Relaxed structures: Cs2InBiCl6

Shear strain was applied to Cs2InBiCl6 between [110] and [001]. The strain is the decrease of the right angle between them, in hundredths of a radian. Indices refer to the conventional cell of the ordered crystal (P4/mmm). Only the atoms relaxed in the strained cells.

Cs2InBiCl6 (P4/mmm), relaxed in PBEsol (GPAW):
{"group": "P4/mmm", "cell": {"a": 5.517, "c": 11.056}, "sites": [["Bi", "1d", 0.5, 0.5, 0.5], ["Cl", "2e", 0, 0.5, 0.5], ["Cl", "2f", 0, 0.5, 0], ["Cl", "2h", 0.5, 0.5, 0.255], ["Cs", "2g", 0, 0, 0.2206], ["In", "1c", 0.5, 0.5, 0]]}

Cs2InBiCl6 (P4/mmm), +1.5% shear strain between [110] and [001], relaxed in PBEsol (GPAW):
{"group": "C2/m", "cell": {"a": 7.803, "b": 7.803, "c": 11.057, "beta": 90.86}, "sites": [["Bi", "2d", 0, 0.5, 0.5], ["Cl", "4e", 0.25, 0.25, 0], ["Cl", "4f", 0.25, 0.25, 0.5], ["Cl", "4i", 0.0024, 0.5, 0.745], ["Cs", "4i", 0.0044, 0, 0.2205], ["In", "2b", 0, 0.5, 0]]}

Cs2InBiCl6 (P4/mmm), +3% shear strain between [110] and [001], relaxed in PBEsol (GPAW):
{"group": "C2/m", "cell": {"a": 7.804, "b": 7.803, "c": 11.058, "beta": 91.72}, "sites": [["Bi", "2d", 0, 0.5, 0.5], ["Cl", "4e", 0.25, 0.25, 0], ["Cl", "4f", 0.25, 0.25, 0.5], ["Cl", "4i", 0.0048, 0.5, 0.745], ["Cs", "4i", 0.0095, 0, 0.2203], ["In", "2b", 0, 0.5, 0]]}

Cs2InBiCl6 (P4/mmm), +4.5% shear strain between [110] and [001], relaxed in PBEsol (GPAW):
{"group": "C2/m", "cell": {"a": 7.805, "b": 7.803, "c": 11.059, "beta": 92.58}, "sites": [["Bi", "2d", 0, 0.5, 0.5], ["Cl", "4e", 0.25, 0.25, 0], ["Cl", "4f", 0.25, 0.25, 0.5], ["Cl", "4i", 0.0065, 0.5, 0.745], ["Cs", "4i", 0.0132, 0, 0.2201], ["In", "2b", 0, 0.5, 0]]}
